Relaxed structures: AgIn5

In AgIn5, every In atom was replaced by Zn, Cd or Tl. Each began in the structure of AgIn5, and the atoms and the lattice relaxed within its symmetry.

AgIn5 (P4/mmm), relaxed in PBEsol (VASP):
{"group": "P4/mmm", "cell": {"a": 3.242, "c": 13.507}, "sites": [["Ag", "1a", 0, 0, 0], ["In", "1d", 0.5, 0.5, 0.5], ["In", "2g", 0, 0, 0.3208], ["In", "2h", 0.5, 0.5, 0.1409]]}

AgTl5 (P4/mmm), relaxed in r2SCAN (VASP):
{"group": "P4/mmm", "cell": {"a": 3.496, "c": 13.601}, "sites": [["Ag", "1a", 0, 0, 0], ["Tl", "1d", 0.5, 0.5, 0.5], ["Tl", "2g", 0, 0, 0.3173], ["Tl", "2h", 0.5, 0.5, 0.1361]]}

AgTl5 (P4/mmm), held on the lattice of AgIn5, relaxed in PBEsol (VASP):
{"group": "P4/mmm", "cell": {"a": 3.243, "c": 13.504}, "sites": [["Ag", "1a", 0, 0, 0], ["Tl", "1d", 0.5, 0.5, 0.5], ["Tl", "2g", 0, 0, 0.3199], ["Tl", "2h", 0.5, 0.5, 0.141]]}
